Relaxed structures: MgIrZn2O6

One point defect at a time was put into MgIrZn2O6: Zn-on-Ir antisite; Li interstitial. The perfect cell has 40 atoms. Its lattice was held, and the atoms relaxed.

MgIrZn2O6 (R3), relaxed in r2SCAN+SOC:
{"group": "R3", "cell": {"a": 5.156, "c": 13.608}, "sites": [["Ir", "3a", 0, 0, 0.505], ["Mg", "3a", 0, 0, 0], ["O", "9b", 0.0165, 0.7115, 0.5919], ["O", "9b", 0.035, 0.3358, 0.0963], ["Zn", "3a", 0, 0, 0.2192], ["Zn", "3a", 0, 0, 0.7206]]}

A neutral Zn-on-Ir antisite in MgIrZn2O6 (R3), 40-atom cell, relaxed in r2SCAN:
{"group": "R3", "cell": {"a": 10.319, "c": 13.558}, "sites": [["Ir", "9b", 0.1592, 0.3356, 0.8297], ["Mg", "3a", 0, 0, 0.0069], ["Mg", "9b", 0.1695, 0.8287, 0.3323], ["O", "9b", 0.0033, 0.6366, 0.4057], ["O", "9b", 0.0092, 0.3357, 0.9077], ["O", "9b", 0.0135, 0.1876, 0.7434], ["O", "9b", 0.0168, 0.1608, 0.3952], ["O", "9b", 0.0211, 0.8545, 0.9037], ["O", "9b", 0.159, 0.6861, 0.9078], ["O", "9b", 0.163, 0.4922, 0.7522], ["O", "9b", 0.1731, 0.6957, 0.2289], ["Zn", "3a", 0, 0, 0.3025], ["Zn", "3a", 0, 0, 0.5037], ["Zn", "3a", 0, 0, 0.7907], ["Zn", "9b", 0.0048, 0.515, 0.2702], ["Zn", "9b", 0.1716, 0.8128, 0.1096]]}

A neutral Zn-on-Ir antisite in MgIrZn2O6 (R3), 40-atom cell, relaxed in PBEsol:
{"group": "R3", "cell": {"a": 10.325, "c": 13.528}, "sites": [["Ir", "9b", 0.1584, 0.3353, 0.83], ["Mg", "3a", 0, 0, 0.0074], ["Mg", "9b", 0.169, 0.8284, 0.3322], ["O", "9b", 0.0028, 0.6352, 0.4054], ["O", "9b", 0.009, 0.335, 0.9088], ["O", "9b", 0.0128, 0.1871, 0.7438], ["O", "9b", 0.0163, 0.1603, 0.3952], ["O", "9b", 0.0215, 0.8548, 0.9037], ["O", "9b", 0.1593, 0.6867, 0.9084], ["O", "9b", 0.1622, 0.4922, 0.753], ["O", "9b", 0.1729, 0.6955, 0.2282], ["Zn", "3a", 0, 0, 0.3017], ["Zn", "3a", 0, 0, 0.5033], ["Zn", "3a", 0, 0, 0.7905], ["Zn", "9b", 0.0045, 0.5151, 0.2693], ["Zn", "9b", 0.1707, 0.812, 0.1086]]}

A neutral Zn-on-Ir antisite in MgIrZn2O6 (R3), 40-atom cell, relaxed in r2SCAN+SOC:
{"group": "R3", "cell": {"a": 10.313, "c": 13.608}, "sites": [["Ir", "9b", 0.1595, 0.3358, 0.8296], ["Mg", "3a", 0, 0, 0.0065], ["Mg", "9b", 0.1695, 0.829, 0.3323], ["O", "9b", 0.0032, 0.6367, 0.4058], ["O", "9b", 0.0097, 0.3359, 0.9076], ["O", "9b", 0.0134, 0.1876, 0.7434], ["O", "9b", 0.0167, 0.1605, 0.3956], ["O", "9b", 0.0208, 0.854, 0.9033], ["O", "9b", 0.1591, 0.6854, 0.9074], ["O", "9b", 0.1631, 0.4918, 0.7518], ["O", "9b", 0.1734, 0.696, 0.2291], ["Zn", "3a", 0, 0, 0.3028], ["Zn", "3a", 0, 0, 0.5034], ["Zn", "3a", 0, 0, 0.7906], ["Zn", "9b", 0.0053, 0.5149, 0.2704], ["Zn", "9b", 0.1716, 0.8129, 0.1101]]}

A neutral Li interstitial in MgIrZn2O6 (R3), 40-atom cell, relaxed in r2SCAN:
{"group": "R3", "cell": {"a": 10.319, "c": 13.558}, "sites": [["Ir", "3a", 0, 0, 0.505], ["Ir", "9b", 0.1638, 0.8275, 0.8269], ["Li", "3a", 0, 0, 0.1463], ["Mg", "3a", 0, 0, 0.9755], ["Mg", "9b", 0.0058, 0.5033, 0.0007], ["O", "9b", 0.0039, 0.8295, 0.2348], ["O", "9b", 0.0058, 0.6581, 0.4114], ["O", "9b", 0.0098, 0.1546, 0.4159], ["O", "9b", 0.0162, 0.1933, 0.7401], ["O", "9b", 0.0184, 0.8409, 0.9041], ["O", "9b", 0.0228, 0.3542, 0.9025], ["O", "9b", 0.1639, 0.1488, 0.5811], ["O", "9b", 0.1741, 0.0254, 0.0698], ["Zn", "3a", 0, 0, 0.3092], ["Zn", "3a", 0, 0, 0.7337], ["Zn", "9b", 0.0046, 0.4958, 0.7801], ["Zn", "9b", 0.1612, 0.3347, 0.6098]]}

A neutral Li interstitial in MgIrZn2O6 (R3), 40-atom cell, relaxed in PBEsol:
{"group": "R3", "cell": {"a": 10.325, "c": 13.528}, "sites": [["Ir", "3a", 0, 0, 0.5054], ["Ir", "9b", 0.1637, 0.8269, 0.8268], ["Li", "3a", 0, 0, 0.1462], ["Mg", "3a", 0, 0, 0.9744], ["Mg", "9b", 0.0056, 0.5032, 0.0007], ["O", "9b", 0.0035, 0.8292, 0.2349], ["O", "9b", 0.0054, 0.6586, 0.4121], ["O", "9b", 0.0097, 0.1544, 0.4166], ["O", "9b", 0.017, 0.1936, 0.7406], ["O", "9b", 0.0189, 0.84, 0.9048], ["O", "9b", 0.0233, 0.3547, 0.9025], ["O", "9b", 0.163, 0.1486, 0.582], ["O", "9b", 0.1745, 0.0258, 0.0695], ["Zn", "3a", 0, 0, 0.3094], ["Zn", "3a", 0, 0, 0.7321], ["Zn", "9b", 0.005, 0.4954, 0.779], ["Zn", "9b", 0.1607, 0.3348, 0.6085]]}

A neutral Li interstitial in MgIrZn2O6 (R3), 40-atom cell, relaxed in r2SCAN+SOC:
{"group": "R3", "cell": {"a": 10.313, "c": 13.608}, "sites": [["Ir", "3a", 0, 0, 0.5046], ["Ir", "9b", 0.1638, 0.8276, 0.8272], ["Li", "3a", 0, 0, 0.1462], ["Mg", "3a", 0, 0, 0.9758], ["Mg", "9b", 0.0055, 0.5031, 0.0008], ["O", "9b", 0.0036, 0.8293, 0.2347], ["O", "9b", 0.0053, 0.6574, 0.4108], ["O", "9b", 0.0097, 0.1542, 0.4153], ["O", "9b", 0.0169, 0.1936, 0.7394], ["O", "9b", 0.0176, 0.841, 0.9035], ["O", "9b", 0.0223, 0.3536, 0.9022], ["O", "9b", 0.1643, 0.1488, 0.5802], ["O", "9b", 0.1741, 0.025, 0.0702], ["Zn", "3a", 0, 0, 0.309], ["Zn", "3a", 0, 0, 0.7355], ["Zn", "9b", 0.0041, 0.4958, 0.7809], ["Zn", "9b", 0.1615, 0.3344, 0.6116]]}
